Crystal record: ZrHf2N4 (R3m)

ZrHf2N4 was modelled from GeSi2N4 (R3m; itself made from Si3N4 by substitution) by replacing Ge by Zr, then replacing Si by Hf.

Structure relaxed by PBEsol in our DFT code. Also run on that structure: the hybrid HSE06@PBE (GPAW). Relaxed separately: the machine-learned potential PET-OMAD-S.

Computing times, on virtual CPUs of a shared Intel Xeon (Granite Rapids) server
Method | k-points | One run
PBEsol (our DFT code) | 6×6×6 | 2.4 min on 1 CPU
r2SCAN (our DFT code) | 6×6×6 | 89 s on 1 CPU
HSE06@PBE (GPAW) | 3×3×3 | not given
PET-OMAD-S | n/a | under 1 s on 1 CPU
One run is the wall time to compute the 14-atom cell from scratch, at fixed geometry with those k-points, plus any analysis of its bands, orbitals and charges, which differs between methods.

The HSE06@PBE k-mesh misses a band edge, which was reached by a step of 0.12 eV along the PBEsol bands.

Property | Method and value
Band gap (eV) | PBEsol gives 0.66, HSE06@PBE gives 1.92
Formation energy (eV/atom) | PBEsol gives −1.671, PET-OMAD-S gives −1.747
Volume per atom (Å³) | PBEsol gives 13.15, PET-OMAD-S gives 13.06
Bulk modulus (GPa) | PBEsol gives 224, PET-OMAD-S gives 213

In PBEsol the gap is indirect; the valence edge is mainly N p; the conduction edge is mainly Hf d and Zr d.

At 0 K, PBEsol finds no imaginary vibration at the zone centre.

The crystal is trigonal (R3m). Its primitive cell in POSCAR format:
ZrHf2N4
1.0
-3.1892 -1.8413 -5.2249
0 3.6826 -5.2249
3.1892 -1.8413 -5.2249
N Hf Zr
8 4 2
Direct
0.1324 0.1324 0.5999
0.1474 0.6185 0.6185
0.6174 0.6174 0.6174
0.6185 0.1474 0.6185
0.1335 0.1335 0.1335
0.1324 0.5999 0.1324
0.6185 0.6185 0.1474
0.5999 0.1324 0.1324
0.3749 0.8751 0.3749
0.8751 0.3749 0.3749
0.3749 0.3749 0.8751
0.75 0.75 0.75
0.3749 0.3749 0.3749
0 0 0